Relaxed structures from a DFT study of interstitial Mo in AlF3 (R-3c)

They can include metastable forms and reference structures, such as a clean host or a free molecule. Learned potentials proposed many of the starting structures, and made any amorphous part.

A periodic cell (Al16F48Mo, charge +4, atomic moments summing to 1.9 μB), relaxed in r2SCAN:
65
Lattice="-4.884 -8.4593 0 -9.768 0 0 -4.884 -2.8198 -8.323" pbc="T T T"
Al -14.719 -11.239 -8.303
Al -9.752 -11.202 -8.306
Al -17.083 -7.092 -8.302
Al -12.172 -6.93 -8.28
F -13.627 -7.496 -7.463
F -11.211 -8.149 -7.394
F -9.301 -9.841 -7.292
F -16.087 -8.164 -7.313
F -6.807 -5.662 -7.255
F -11.771 -5.578 -7.264
F -8.849 -3.962 -7.284
F -11.258 -3.09 -7.314
F -6.368 -3.017 -7.266
F -14.196 -9.942 -7.188
F -8.755 -7.324 -7.226
F -13.718 -3.887 -7.241
Al -7.341 -4.214 -6.527
Al -14.661 -8.462 -6.301
Al -9.788 -8.481 -6.286
Al -12.202 -4.148 -6.279
F -14.971 -6.935 -5.341
F -10.857 -9.598 -5.212
F -15.67 -9.442 -5.187
F -8.413 -8.776 -5.165
F -13.226 -8.718 -5.216
F -10.375 -7.129 -5.244
F -13.083 -5.272 -5.186
F -10.707 -4.55 -5.224
F -12.632 -2.804 -5.214
F -8.284 -5.391 -5.086
F -5.985 -4.476 -5.088
F -7.807 -3.023 -5.02
Al -17.108 -9.865 -4.21
Al -10.02 -5.806 -4.216
Al -14.381 -5.746 -4.194
Al -12.241 -9.618 -4.122
Mo -7.355 -4.375 -3.534
F -6.314 -6.059 -3.335
F -3.897 -1.798 -3.152
F -6.931 -8.49 -3.109
F -13.63 -6.827 -3.087
F -8.818 -6.698 -3.142
F -11.296 -5.899 -3.065
F -4.576 -4.297 -3.094
F -9.279 -4.193 -3.136
F -6.417 -2.576 -3.059
F -11.184 -2.474 -3.14
F -8.746 -1.718 -3.121
F -11.674 -8.404 -3.035
Al -7.374 -7.198 -2.061
Al -12.214 -7.03 -1.96
Al -4.74 -2.777 -1.976
Al -9.874 -2.654 -1.972
F -7.608 -5.339 -1.575
F -5.919 -7.281 -1.062
F -8.334 -3.076 -1.081
F -5.302 -1.338 -1.091
F -13.2 -8.16 -1.01
F -10.751 -7.271 -0.991
F -12.73 -5.618 -1.021
F -10.752 -3.884 -1.04
F -5.852 -3.796 -1.014
F -3.353 -3.101 -0.987
F -10.312 -1.295 -0.988
F -8.354 -8.053 -0.944

A periodic cell (Al16F48Mo, charge +2, atomic moments summing to 1.9 μB), relaxed in r2SCAN:
65
Lattice="-4.884 -8.4593 0 -9.768 0 0 -4.884 -2.8198 -8.323" pbc="T T T"
F -9.315 -9.863 -7.314
F -16.085 -8.151 -7.316
F -11.192 -8.142 -7.343
F -13.652 -7.383 -7.333
F -8.753 -7.364 -7.253
F -6.79 -5.686 -7.322
F -11.769 -5.626 -7.34
F -8.85 -3.965 -7.324
F -11.219 -3.137 -7.313
F -6.336 -3.043 -7.325
F -14.204 -9.888 -7.248
F -13.666 -3.9 -7.247
Al -7.325 -4.233 -6.605
Al -9.787 -8.487 -6.274
Al -14.66 -8.428 -6.272
Al -12.174 -4.233 -6.274
F -10.837 -9.569 -5.24
F -15.651 -9.471 -5.198
F -8.387 -8.823 -5.199
F -13.229 -8.581 -5.173
F -10.369 -7.167 -5.181
F -15.075 -6.969 -5.248
F -13.023 -5.396 -5.177
F -10.705 -4.603 -5.249
F -12.58 -2.851 -5.2
F -8.423 -5.655 -5.15
F -5.533 -4.464 -5.145
F -8.011 -2.562 -5.145
Al -17.09 -9.868 -4.195
Al -12.262 -9.633 -4.166
Al -9.944 -5.805 -4.17
Al -14.417 -5.709 -4.168
Mo -7.321 -4.229 -4.133
F -6.359 -5.919 -3.217
F -9.271 -4.216 -3.226
F -6.338 -2.551 -3.223
F -11.67 -8.411 -3.072
F -6.947 -8.436 -3.144
F -13.655 -6.836 -3.075
F -11.306 -5.91 -3.085
F -11.156 -2.452 -3.143
F -3.862 -1.8 -3.138
F -8.857 -6.717 -3.03
F -4.394 -4.311 -3.026
F -8.72 -1.654 -3.03
Al -12.21 -7.051 -2.01
Al -7.36 -7.107 -2.044
Al -9.8 -2.758 -2.043
Al -4.81 -2.821 -2.042
F -5.849 -7.385 -1.112
F -7.72 -5.636 -1.097
F -10.793 -3.933 -1.113
F -5.908 -3.864 -1.097
F -8.346 -3.182 -1.096
F -5.332 -1.372 -1.113
F -13.154 -8.19 -1.022
F -8.321 -8.161 -0.988
F -10.753 -7.297 -1.02
F -12.721 -5.664 -1.022
F -3.424 -3.122 -0.976
F -10.235 -1.408 -0.977
Al -14.599 -8.436 -0.019
Al -9.815 -8.425 -0.021
Al -12.211 -4.291 -0.02
Al -7.323 -4.229 -0.015

A periodic cell (Al16F48Mo, charge -2), relaxed in r2SCAN:
65
Lattice="-4.884 -8.4593 0 -9.768 0 0 -4.884 -2.8198 -8.323" pbc="T T T"
Al -14.742 -11.196 -8.259
Al -12.202 -7.049 -8.265
Al -7.369 -7.026 -8.251
Al -5.001 -2.909 -8.212
F -8.769 -8.185 -7.609
F -6.348 -5.763 -7.394
F -6.515 -3.427 -7.422
F -13.609 -3.974 -7.325
F -11.297 -3.094 -7.26
F -14.271 -9.768 -7.237
F -16.128 -8.161 -7.237
F -11.253 -8.161 -7.213
F -13.663 -7.321 -7.249
F -8.56 -6.048 -7.175
F -11.745 -5.645 -7.247
F -8.915 -3.734 -7.196
F -9.685 -10.211 -6.897
Al -7.557 -4.743 -6.458
Al -9.769 -8.568 -6.224
Al -14.678 -8.365 -6.187
Al -12.203 -4.246 -6.198
F -10.005 -7.02 -5.383
F -8.288 -8.841 -5.199
F -15.109 -6.982 -5.172
F -13.203 -5.322 -5.197
F -10.752 -4.571 -5.202
F -12.58 -2.825 -5.157
F -7.735 -2.448 -5.221
F -15.62 -9.486 -5.117
F -13.239 -8.576 -5.102
F -5.337 -3.79 -5.12
F -10.761 -9.264 -4.915
Al -9.458 -5.656 -4.331
Al -5.016 -5.406 -4.256
Mo -7.273 -4.274 -4.151
Al -12.262 -9.692 -4.079
Al -12.185 -1.416 -4.118
F -11.103 -6.084 -3.253
F -13.685 -6.615 -3.147
F -11.178 -2.513 -3.106
F -8.792 -1.729 -3.076
F -3.883 -1.715 -3.113
F -6.895 -8.512 -3.015
F -8.822 -6.887 -3
F -9.254 -4.255 -2.969
F -4.385 -4.219 -2.951
F -6.324 -2.405 -3.003
F -11.91 -8.455 -2.893
F -6.351 -6.023 -2.845
Al -12.254 -6.905 -2.115
Al -7.395 -7.105 -1.969
Al -9.764 -2.84 -2.022
Al -4.833 -2.784 -2.01
F -12.507 -5.433 -1.24
F -10.716 -3.953 -1.061
F -3.313 -3.04 -1.109
F -10.156 -1.394 -1.082
F -10.848 -7.322 -0.985
F -5.855 -3.873 -0.957
F -8.283 -3.121 -0.994
F -5.319 -1.38 -0.987
F -8.406 -8.138 -0.948
F -13.349 -7.87 -0.89
F -6.009 -7.421 -0.869
F -7.819 -5.636 -0.943

A periodic cell (Al16F48Mo, charge -2, atomic moments summing to 1.8 μB), relaxed in r2SCAN:
65
Lattice="-4.884 -8.4593 0 -9.768 0 0 -4.884 -2.8198 -8.323" pbc="T T T"
Al -14.705 -11.227 -8.255
Al -12.233 -7.066 -8.281
Al -7.376 -7.019 -8.219
Al -4.945 -2.88 -8.227
F -8.878 -8.054 -7.646
F -6.233 -5.669 -7.436
F -13.537 -3.989 -7.413
F -13.676 -7.321 -7.251
F -11.716 -5.656 -7.305
F -6.448 -3.301 -7.328
F -11.247 -3.109 -7.279
F -14.292 -9.779 -7.231
F -11.295 -8.185 -7.229
F -16.16 -8.131 -7.197
F -8.835 -3.768 -7.185
F -9.523 -10.155 -6.986
F -8.354 -6.061 -6.967
Al -7.355 -4.664 -6.453
Al -9.807 -8.571 -6.245
Al -14.683 -8.355 -6.177
Al -12.165 -4.241 -6.241
F -10.078 -7.07 -5.331
F -10.699 -4.607 -5.271
F -4.902 -3.55 -5.264
F -8.333 -8.837 -5.207
F -15.053 -6.939 -5.209
F -13.09 -5.376 -5.248
F -12.409 -2.811 -5.176
F -15.634 -9.433 -5.094
F -13.242 -8.665 -5.132
F -10.847 -9.41 -5.05
F -7.905 -2.646 -4.995
Al -4.983 -5.159 -4.547
Al -9.615 -5.694 -4.23
Al -7.327 -9.852 -4.124
Al -12.29 -9.735 -4.061
Mo -7.34 -4.473 -4.048
F -11.147 -6.054 -3.247
F -13.661 -6.646 -3.135
F -3.908 -1.724 -3.117
F -6.941 -8.487 -3.024
F -11.835 -8.445 -2.97
F -9.489 -4.181 -2.994
F -4.4 -4.218 -2.976
F -11.245 -2.436 -3.041
F -6.35 -2.415 -3.009
F -8.812 -1.666 -2.982
F -8.902 -6.928 -2.935
F -6.483 -6.017 -2.844
Al -12.278 -6.934 -2.118
Al -9.836 -2.799 -1.987
Al -4.857 -2.807 -2.024
Al -7.423 -7.125 -1.94
F -12.489 -5.487 -1.178
F -10.819 -7.364 -1.006
F -10.79 -3.934 -1.042
F -5.919 -3.91 -1.016
F -8.34 -3.158 -1.012
F -3.403 -3.069 -1.015
F -10.224 -1.37 -1.036
F -5.317 -1.408 -0.979
F -8.357 -8.199 -0.909
F -13.309 -7.932 -0.931
F -5.989 -7.405 -0.875
F -7.892 -5.673 -0.91

A periodic cell (Al16F48Mo, charge -4), relaxed in r2SCAN:
65
Lattice="-4.884 -8.4593 0 -9.768 0 0 -4.884 -2.8198 -8.323" pbc="T T T"
F -12.415 -9.279 -8.273
F -11.354 -3.031 -7.465
F -9.437 -9.765 -7.369
F -13.685 -7.397 -7.42
F -6.773 -5.555 -7.405
F -16.092 -8.094 -7.322
F -8.652 -7.313 -7.276
F -11.771 -5.527 -7.321
F -8.779 -3.916 -7.274
F -6.375 -3.056 -7.347
F -14.41 -9.966 -7.206
F -11.101 -7.812 -7.19
F -13.697 -3.738 -7.168
Al -14.622 -8.425 -6.329
Al -9.78 -8.345 -6.269
Al -12.09 -4.199 -6.308
Al -7.262 -4.193 -6.319
F -10.629 -4.347 -5.497
F -14.914 -6.938 -5.377
F -5.677 -4.395 -5.364
F -8.334 -8.854 -5.302
F -13.205 -8.811 -5.305
F -7.973 -5.322 -5.291
F -10.81 -9.476 -5.231
F -15.649 -9.352 -5.165
F -10.04 -6.99 -5.173
F -13.055 -5.257 -5.194
F -12.531 -2.752 -5.207
F -7.698 -2.806 -5.226
Al -14.509 -5.546 -4.296
Al -12.226 -9.844 -4.193
Al -7.301 -9.799 -4.107
Al -9.587 -6.597 -3.469
F -9.716 -3.857 -3.476
F -6.109 -5.914 -3.402
F -4.365 -4.195 -3.163
F -6.308 -2.477 -3.171
F -3.863 -1.872 -3.178
F -8.753 -1.685 -3.157
F -12.038 -8.45 -3.126
F -7.045 -8.356 -3.133
F -9.751 -8.228 -3.106
F -13.651 -6.666 -3.145
F -11.304 -6.066 -3.141
Mo -7.988 -4.994 -3.003
F -11.24 -2.261 -2.978
Al -12.282 -7.036 -2.065
Al -4.868 -2.821 -2.088
Al -9.542 -2.928 -2.011
Al -7.483 -6.954 -1.705
F -5.766 -7.456 -1.226
F -10.796 -3.885 -1.074
F -3.4 -3.08 -1.052
F -5.381 -1.434 -1.062
F -8.367 -8.385 -0.992
F -13.202 -8.096 -0.991
F -10.827 -7.352 -1.034
F -12.677 -5.6 -1.04
F -5.711 -3.87 -1.007
F -10.248 -1.385 -0.995
F -8.305 -2.59 -0.768
Al -7.58 -4.519 -0.565
Al -4.902 -8.45 -0.025
Al -12.181 -4.164 -0.036
Al -4.945 -0.056 -0.011

A periodic cell (Al16F48Mo, charge +6), relaxed in r2SCAN:
65
Lattice="-4.884 -8.4593 0 -9.768 0 0 -4.884 -2.8198 -8.323" pbc="T T T"
F -14.202 -9.918 -7.291
F -11.078 -8.189 -7.283
F -16.141 -8.129 -7.293
F -13.622 -7.346 -7.294
F -8.734 -7.18 -7.329
F -11.618 -5.768 -7.332
F -6.913 -5.501 -7.274
F -8.957 -3.982 -7.335
F -11.321 -3.236 -7.273
F -9.278 -10.063 -6.831
F -13.847 -3.87 -6.808
F -6.204 -3.014 -6.803
Al -14.656 -8.464 -6.39
Al -9.656 -8.113 -6.252
Al -11.974 -4.509 -6.25
Al -7.688 -4.295 -6.253
F -15.594 -9.586 -5.264
F -13.215 -8.709 -5.266
F -15.162 -7.093 -5.268
F -10.733 -9.65 -5.163
F -8.277 -8.695 -5.174
F -13.154 -5.42 -5.16
F -12.765 -2.794 -5.153
F -7.896 -2.819 -5.162
Mo -4.893 -2.819 -5.155
F -10.263 -7.015 -5.094
F -8.326 -5.372 -5.087
F -10.718 -4.518 -5.089
F -5.803 -4.48 -5.148
Al -12.579 -9.788 -4.105
Al -16.846 -9.601 -4.103
Al -14.549 -6.004 -4.107
Al -9.768 -5.638 -3.971
F -4.354 -4.017 -3.501
F -6.192 -2.683 -3.514
F -4.113 -1.758 -3.503
F -11.801 -8.604 -3.063
F -8.733 -6.753 -3.065
F -11.253 -5.983 -3.067
F -6.195 -5.924 -3.067
F -9.328 -4.182 -3.062
F -11.325 -2.404 -3.058
F -6.734 -8.34 -3.018
F -13.626 -6.923 -3.015
F -8.961 -1.655 -3.021
Al -12.164 -7.065 -1.989
Al -7.338 -7.006 -1.988
Al -9.809 -2.847 -1.985
Al -4.883 -2.82 -1.915
F -5.892 -3.986 -1.176
F -3.375 -3.106 -1.164
F -5.396 -1.369 -1.171
F -8.304 -8.198 -1.018
F -10.749 -7.331 -1.01
F -12.713 -5.627 -1.022
F -7.815 -5.644 -1.016
F -10.743 -3.941 -1.008
F -8.289 -3.09 -1.022
F -13.141 -8.147 -0.835
F -5.906 -7.314 -0.837
F -10.248 -1.453 -0.831
Al -14.645 -8.453 -0.086
Al -9.817 -8.432 -0.038
Al -7.334 -4.284 -0.042
Al -12.161 -4.205 -0.035

A periodic cell (Al16F48Mo, charge -3, atomic moments summing to 0.9 μB), relaxed in r2SCAN:
65
Lattice="-4.884 -8.4593 0 -9.768 0 0 -4.884 -2.8198 -8.323" pbc="T T T"
Al -14.686 -11.228 -8.253
Al -12.232 -7.078 -8.292
Al -7.391 -7.021 -8.232
Al -4.962 -2.892 -8.22
F -8.862 -8.089 -7.65
F -6.335 -5.68 -7.449
F -13.578 -4.021 -7.379
F -11.295 -8.227 -7.269
F -13.678 -7.334 -7.268
F -11.739 -5.698 -7.269
F -6.438 -3.309 -7.305
F -11.263 -3.177 -7.342
F -14.319 -9.773 -7.198
F -16.167 -8.124 -7.187
F -8.842 -3.75 -7.187
F -8.478 -6.044 -7.062
F -9.501 -10.162 -7.007
Al -7.45 -4.73 -6.364
Al -9.812 -8.608 -6.259
Al -12.18 -4.258 -6.235
Al -14.682 -8.315 -6.145
F -10.133 -7.118 -5.374
F -10.749 -4.661 -5.268
F -8.337 -8.85 -5.205
F -15.063 -6.902 -5.214
F -13.195 -5.297 -5.231
F -4.82 -3.297 -5.195
F -12.311 -2.78 -5.222
F -15.611 -9.399 -5.063
F -10.866 -9.425 -5.069
F -13.219 -8.592 -5.109
F -8.031 -2.546 -4.998
Al -5.14 -4.921 -4.657
Al -9.544 -5.764 -4.327
Al -7.308 -9.855 -4.124
Mo -7.478 -4.431 -4.055
Al -12.299 -9.719 -4.046
F -11.082 -6.069 -3.239
F -13.594 -6.802 -3.078
F -11.216 -2.452 -3.053
F -3.887 -1.749 -3.137
F -6.913 -8.523 -3
F -4.393 -4.263 -2.984
F -6.354 -2.44 -3.018
F -11.722 -8.484 -2.941
F -8.899 -7.035 -2.939
F -6.467 -6.025 -2.871
F -9.405 -4.134 -2.927
F -8.79 -1.593 -2.906
Al -12.214 -6.967 -2.108
Al -4.856 -2.838 -2.064
Al -7.404 -7.12 -1.975
Al -9.819 -2.778 -1.964
F -12.458 -5.51 -1.175
F -3.385 -3.1 -1.077
F -10.784 -7.353 -0.984
F -10.774 -3.933 -1.033
F -5.908 -3.901 -1.001
F -8.326 -3.113 -0.963
F -10.262 -1.375 -1.018
F -5.268 -1.41 -1.014
F -8.324 -8.166 -0.88
F -13.265 -7.987 -0.879
F -5.97 -7.399 -0.883
F -7.895 -5.656 -0.947

A periodic cell (Al16F48Mo, charge -1, atomic moments summing to 0.9 μB), relaxed in r2SCAN:
65
Lattice="-4.884 -8.4593 0 -9.768 0 0 -4.884 -2.8198 -8.323" pbc="T T T"
Al -14.701 -11.17 -8.282
Al -12.189 -7.023 -8.29
Al -7.395 -7.024 -8.244
Al -4.998 -2.897 -8.189
F -8.75 -8.19 -7.604
F -11.241 -8.165 -7.268
F -13.642 -7.335 -7.276
F -6.425 -5.737 -7.338
F -11.732 -5.631 -7.266
F -13.64 -3.996 -7.268
F -6.497 -3.357 -7.311
F -11.289 -3.075 -7.306
F -14.241 -9.766 -7.229
F -16.114 -8.137 -7.234
F -8.66 -6.048 -7.182
F -8.914 -3.722 -7.224
F -9.614 -10.213 -6.896
Al -7.658 -4.748 -6.472
Al -9.791 -8.575 -6.238
Al -14.663 -8.364 -6.203
Al -12.176 -4.222 -6.233
F -10.097 -7.062 -5.351
F -8.322 -8.815 -5.185
F -15.077 -6.945 -5.18
F -10.738 -4.544 -5.234
F -12.593 -2.823 -5.17
F -15.627 -9.46 -5.131
F -13.242 -8.548 -5.082
F -13.07 -5.352 -5.144
F -7.98 -2.479 -5.088
F -10.842 -9.378 -5.019
F -5.538 -4.355 -5.033
Al -9.575 -5.682 -4.331
Al -17.075 -9.856 -4.138
Al -14.504 -5.609 -4.123
Mo -7.479 -4.318 -4.126
Al -12.294 -9.685 -4.045
F -11.092 -6.056 -3.238
F -6.879 -8.469 -3.05
F -13.619 -6.736 -3.084
F -6.284 -5.983 -3.088
F -11.195 -2.454 -3.091
F -6.319 -2.439 -3.055
F -3.892 -1.724 -3.147
F -8.783 -6.839 -3.017
F -4.388 -4.253 -2.964
F -9.339 -4.124 -3.009
F -8.792 -1.6 -2.951
F -11.783 -8.443 -2.911
Al -7.336 -7.072 -2.015
Al -12.171 -6.953 -2.038
Al -9.8 -2.772 -1.978
Al -4.833 -2.765 -2.026
F -12.502 -5.448 -1.245
F -7.724 -5.579 -1.059
F -3.325 -3.048 -1.121
F -10.768 -7.262 -0.979
F -10.736 -3.913 -1.022
F -5.846 -3.84 -0.985
F -8.3 -3.096 -0.989
F -10.236 -1.369 -1.013
F -5.293 -1.33 -1.035
F -8.337 -8.08 -0.941
F -13.28 -7.927 -0.868
F -5.929 -7.368 -0.933

A periodic cell (Al16F48Mo, charge +1, atomic moments summing to 0.9 μB), relaxed in r2SCAN:
65
Lattice="-4.884 -8.4593 0 -9.768 0 0 -4.884 -2.8198 -8.323" pbc="T T T"
F -6.79 -5.684 -7.355
F -6.323 -3.047 -7.351
F -14.205 -9.867 -7.257
F -9.324 -9.865 -7.311
F -16.084 -8.142 -7.316
F -11.2 -8.14 -7.349
F -13.649 -7.376 -7.337
F -8.768 -7.381 -7.262
F -11.763 -5.631 -7.346
F -8.803 -3.954 -7.346
F -13.637 -3.902 -7.262
F -11.194 -3.151 -7.306
Al -7.283 -4.237 -6.553
Al -9.809 -8.488 -6.263
Al -14.652 -8.416 -6.265
Al -12.163 -4.247 -6.266
F -10.868 -9.579 -5.26
F -15.076 -6.957 -5.265
F -10.703 -4.612 -5.253
F -15.658 -9.461 -5.203
F -8.398 -8.828 -5.201
F -13.23 -8.548 -5.158
F -10.404 -7.183 -5.161
F -12.994 -5.42 -5.169
F -5.422 -4.416 -5.151
F -12.575 -2.852 -5.207
F -8.458 -5.751 -5.139
F -8.14 -2.501 -5.099
Al -17.093 -9.867 -4.2
Al -12.288 -9.668 -4.157
Al -9.916 -5.8 -4.157
Al -14.436 -5.684 -4.177
Mo -7.326 -4.237 -4.158
F -6.948 -8.441 -3.153
F -6.322 -5.961 -3.206
F -9.343 -4.22 -3.207
F -6.318 -2.501 -3.206
F -11.683 -8.415 -3.08
F -13.648 -6.817 -3.084
F -11.299 -5.92 -3.083
F -11.169 -2.442 -3.146
F -3.86 -1.795 -3.148
F -8.878 -6.754 -2.995
F -4.374 -4.312 -3.001
F -8.741 -1.6 -2.975
Al -7.344 -7.088 -2.07
Al -9.792 -2.779 -2.07
Al -4.834 -2.815 -2.067
Al -12.207 -7.054 -2.022
F -5.838 -7.393 -1.123
F -7.713 -5.636 -1.092
F -10.807 -3.933 -1.12
F -5.912 -3.86 -1.096
F -8.351 -3.189 -1.091
F -5.316 -1.366 -1.111
F -13.157 -8.179 -1.021
F -8.298 -8.143 -0.989
F -10.755 -7.318 -1.015
F -12.708 -5.668 -1.018
F -3.445 -3.127 -0.986
F -10.227 -1.428 -0.977
Al -14.602 -8.447 -0.022
Al -9.782 -8.431 -0.013
Al -12.221 -4.278 -0.021
Al -7.324 -4.227 -0.026

A periodic cell (Al16F48Mo, charge +3, atomic moments summing to 2.8 μB), relaxed in r2SCAN:
65
Lattice="-4.884 -8.4593 0 -9.768 0 0 -4.884 -2.8198 -8.323" pbc="T T T"
Al -12.206 -7.049 -8.314
F -14.19 -9.907 -7.255
F -9.293 -9.859 -7.312
F -16.096 -8.17 -7.315
F -11.184 -8.139 -7.335
F -13.656 -7.392 -7.329
F -8.747 -7.342 -7.262
F -6.806 -5.674 -7.319
F -11.777 -5.617 -7.337
F -8.833 -3.958 -7.324
F -13.691 -3.902 -7.253
F -11.231 -3.118 -7.31
F -6.337 -3.058 -7.322
Al -7.325 -4.23 -6.566
Al -14.675 -8.458 -6.291
Al -9.753 -8.483 -6.29
Al -12.194 -4.207 -6.292
F -10.811 -9.564 -5.233
F -15.648 -9.498 -5.201
F -8.365 -8.802 -5.201
F -13.234 -8.699 -5.218
F -10.268 -7.113 -5.222
F -15.086 -6.993 -5.244
F -13.125 -5.342 -5.228
F -8.278 -5.325 -5.192
F -10.721 -4.586 -5.245
F -5.897 -4.508 -5.189
F -7.793 -2.853 -5.189
F -12.609 -2.846 -5.2
Al -17.091 -9.869 -4.201
Al -12.223 -9.639 -4.182
Al -9.959 -5.768 -4.186
Al -14.441 -5.741 -4.185
Mo -7.323 -4.23 -3.732
F -8.759 -6.653 -3.151
F -4.504 -4.259 -3.152
F -8.712 -1.774 -3.155
F -11.693 -8.406 -3.088
F -6.922 -8.447 -3.137
F -13.64 -6.818 -3.092
F -6.3 -5.956 -3.122
F -11.299 -5.927 -3.101
F -9.333 -4.25 -3.129
F -11.177 -2.469 -3.135
F -6.337 -2.483 -3.126
F -3.869 -1.776 -3.135
Al -7.353 -7.153 -2.018
Al -12.209 -7.049 -2.004
Al -4.776 -2.794 -2.016
Al -9.84 -2.742 -2.016
F -5.859 -7.375 -1.075
F -7.73 -5.625 -1.128
F -10.773 -3.924 -1.066
F -5.908 -3.88 -1.123
F -8.328 -3.18 -1.13
F -5.334 -1.387 -1.077
F -13.16 -8.19 -1.032
F -8.352 -8.173 -1.018
F -10.744 -7.303 -1.036
F -12.717 -5.651 -1.038
F -3.396 -3.142 -1.006
F -10.224 -1.373 -1.006
Al -14.598 -8.422 -0.011
Al -9.824 -8.431 -0.013
Al -12.201 -4.293 -0.012

A periodic cell (Al16F48Mo, charge +5, atomic moments summing to 1 μB), relaxed in r2SCAN:
65
Lattice="-4.884 -8.4593 0 -9.768 0 0 -4.884 -2.8198 -8.323" pbc="T T T"
Al -17.07 -7.106 -8.292
Al -9.72 -11.207 -8.246
Al -12.154 -6.888 -8.237
F -13.61 -7.519 -7.483
F -11.204 -8.147 -7.365
F -8.858 -3.953 -7.393
F -11.305 -3.079 -7.392
F -16.083 -8.169 -7.306
F -6.766 -5.645 -7.271
F -14.22 -9.969 -7.19
F -9.26 -9.862 -7.221
F -8.742 -7.326 -7.196
F -11.752 -5.555 -7.218
F -13.762 -3.939 -7.207
F -6.363 -2.972 -7.226
Al -7.369 -4.195 -6.612
Al -14.66 -8.471 -6.31
Al -9.785 -8.491 -6.26
Al -12.224 -4.095 -6.305
F -14.922 -6.908 -5.352
F -8.299 -5.327 -5.261
F -10.699 -4.432 -5.275
F -10.872 -9.635 -5.152
F -15.682 -9.412 -5.164
F -13.228 -8.726 -5.237
F -10.398 -7.122 -5.221
F -12.652 -2.763 -5.246
F -8.44 -8.738 -5.099
F -13.005 -5.246 -5.138
F -6.049 -4.534 -5.013
F -7.863 -3.116 -5.009
Al -10.181 -5.73 -4.294
Al -7.355 -9.863 -4.2
Al -14.313 -5.756 -4.178
Al -12.29 -9.619 -4.12
Mo -7.491 -4.591 -3.6
F -8.621 -6.382 -3.316
F -6.246 -6.107 -3.295
F -9.325 -4.146 -3.201
F -3.927 -1.857 -3.17
F -6.948 -8.488 -3.081
F -13.618 -6.883 -3.081
F -4.508 -4.346 -3.053
F -6.584 -2.95 -3.089
F -11.192 -2.456 -3.118
F -8.759 -1.695 -3.093
F -11.68 -8.449 -3.011
F -11.308 -5.901 -3.049
Al -7.214 -7.223 -1.986
Al -4.703 -2.84 -1.95
Al -12.23 -7.059 -1.935
Al -9.883 -2.612 -1.929
F -7.559 -5.29 -1.66
F -5.309 -1.346 -1.164
F -10.746 -3.891 -1.055
F -13.187 -8.19 -0.969
F -8.38 -7.958 -1.009
F -10.739 -7.24 -1.027
F -5.828 -7.232 -0.983
F -12.74 -5.63 -1.012
F -8.345 -3.067 -1.048
F -3.317 -3.09 -0.959
F -10.349 -1.253 -0.96
F -5.809 -3.795 -0.938
Al -9.862 -8.409 -0.034

A periodic cell (Al16F48Mo, charge -1, atomic moments summing to 1 μB), relaxed in r2SCAN:
65
Lattice="-4.884 -8.4593 0 -9.768 0 0 -4.884 -2.8198 -8.323" pbc="T T T"
Al -14.577 -11.22 -8.269
Al -9.733 -11.22 -8.275
Al -17.037 -6.984 -8.293
Al -12.071 -7.066 -8.231
F -14.194 -9.788 -7.279
F -9.207 -9.809 -7.317
F -16.017 -8.068 -7.345
F -13.566 -7.331 -7.264
F -11.7 -5.609 -7.252
F -8.657 -3.855 -7.288
F -13.55 -3.838 -7.283
F -11.13 -3.154 -7.281
F -6.244 -3.11 -7.27
F -11.136 -8.134 -7.205
F -8.688 -7.355 -7.239
F -6.819 -5.618 -7.219
Al -14.639 -8.351 -6.268
Al -12.136 -4.188 -6.213
Al -7.213 -4.198 -6.216
Al -9.717 -8.467 -6.145
F -10.572 -9.539 -5.172
F -15.78 -9.198 -5.2
F -13.263 -8.749 -5.247
F -10.1 -6.991 -5.164
F -15.012 -6.928 -5.236
F -13.155 -5.255 -5.202
F -10.786 -4.665 -5.19
F -5.762 -4.548 -5.186
F -7.369 -2.787 -5.249
F -12.554 -2.747 -5.212
F -8.269 -8.675 -5.128
F -8.252 -5.215 -5.148
F -9.671 -2.635 -5.016
Al -8.409 -1.776 -4.256
Al -7.317 -9.797 -4.138
Al -14.554 -5.597 -4.136
Al -9.7 -5.591 -4.135
F -13.56 -6.701 -3.125
F -8.685 -6.663 -3.085
F -6.221 -5.936 -3.091
F -11.145 -5.842 -3.071
F -11.276 -2.423 -3.055
F -3.855 -1.725 -3.099
F -6.873 -8.427 -3.033
F -11.533 -8.26 -3.012
F -9.335 -4.261 -3.012
F -4.212 -4.281 -3.037
F -6.164 -2.853 -3.005
Al -7.258 -6.996 -2.052
Al -12.112 -6.916 -2.071
Al -9.754 -2.689 -2.125
Mo -7.512 -1.498 -2.101
Al -4.732 -2.873 -2.041
F -13.187 -8.086 -1.066
F -8.291 -8.05 -1.004
F -5.823 -7.322 -1.013
F -12.618 -5.559 -1.025
F -7.643 -5.603 -0.999
F -10.725 -3.806 -1.017
F -3.343 -3.042 -0.966
F -5.257 -1.362 -1.045
F -10.751 -7.288 -0.919
F -5.69 -3.925 -0.88
F -8.209 -3.199 -0.911
F -10.257 -1.372 -0.893
